Crystal record: TlCo6InO8 (I4/m)

The starting structure is that of Pd3TlO4 (Fm-3m), with Pd replaced by Co, and the Tl on one of its sites replaced by In.

VASP relaxed the atoms and the lattice in PBE+U, with PBE PAW potentials (O, Co, In_d, Tl_d), a 520 eV cutoff, Gaussian smearing of 0.05 eV, U = 3.32 eV on Co d and 4×4×4 k-points along the computed cell's own vectors. r2SCAN was run once at that geometry, with no U, from the same starting spins. The spins are collinear and spin–orbit coupling is left out, so no moment has an orbital part. An atom's moment is the part within a sphere round it, so the atoms' moments needn't add up to the cell's. In a test, such moments on V to Ni lay typically 0.2 to 0.4 μB from measured ordered moments. In a test, a search of spin orders like the one below ended with antiparallel spins for three in four known antiferromagnets, and with parallel ones for seven in eight ferromagnets.

Computing times, on virtual CPUs of a shared Intel Xeon server
Method | k-points | Work | Runs | Total CPU time
PBE+U (VASP) | 4×4×4 | 1 cell of 16 atoms, relaxed | 13 | 5.5 h
r2SCAN (VASP) | 4×4×4 | 1 cell of 16 atoms, fixed geometry | 1 | 68 min
A total includes any relaxation, mostly from another method's geometry, and further runs for band edges, spin states, other properties or references, whose cells and meshes can differ.

The relaxed crystal lies within 0.1 Å of the higher symmetry Fm-3m. In a test of crystals so near a higher symmetry, about one in twenty had stopped over 1 meV per atom short of its minimum. The PBE+U formation energy is against the pure elements, each relaxed by the same method but with no U on Co. It includes the fitted corrections of Wang et al. (2021) that the Materials Project uses: −0.687 eV for each O and −1.638 eV for each Co. In a test on known compounds, such values lay typically 0.05 eV per atom from measured enthalpies, and over 0.18 in one case of ten. It doesn't show whether the crystal is stable against other compounds.

Property | Method and value
Net spin moment of the 16-atom cell | PBE+U gives 0.00 μB, r2SCAN gives 0.00 μB
Formation energy | PBE+U gives −1.164 eV/atom
Volume | PBE+U gives 13.05 Å³ per atom

In PBE+U the state given has antiparallel spins that cancel, and a gap at the computed k-points. Its spins started with sizes of 4 μB on Co. The crystal was first relaxed from a start with parallel spins, and two other patterns of signs were then tried at that geometry. The lower lay 103 meV per atom of Co below the first state, so it was relaxed in its turn and is the one given. The first had parallel spins, with a net moment of 17.92 μB for this cell. An order that wasn't tried may lie lower. The relaxation kept the symmetry of the atoms and their starting spins. Any distortions of under 0.02 Å were then averaged out. The crystal started in the space group Fm-3m and ended in I4/m. That change may belong to this one state at 0 K, and need not be seen in a sample.

The crystal is tetragonal (I4/m). Its 16-atom cell in extended XYZ format, in Å:
16
Lattice="0 4.6977 4.7138 4.7138 0 4.7138 4.7138 4.6977 0" pbc="T T T"
O 3.365 1.333 3.396
O 6.032 6.031 8.079
O 8.079 8.062 8.11
O 8.11 6.031 6.062
O 1.349 1.333 1.318
O 1.318 3.365 3.365
O 6.062 8.062 6.032
O 3.396 3.365 1.349
Co 4.714 2.349 2.357
Co 2.357 0 2.357
Co 2.357 2.349 0
Co 0 2.349 2.357
Co 2.357 2.349 4.714
Co 2.357 4.698 2.357
In 0 0 0
Tl 4.714 4.698 4.714

Spin moments in μB, in the same order of atoms:
PBE+U: 0.04 −0.04 0.04 −0.04 0.04 −0.04 0.04 −0.04 2.59 2.60 −2.59 2.59 −2.59 −2.60 0.00 0.00
r2SCAN: 0.04 −0.04 0.04 −0.04 0.04 −0.04 0.04 −0.04 2.44 2.51 −2.44 2.44 −2.44 −2.51 0.00 0.00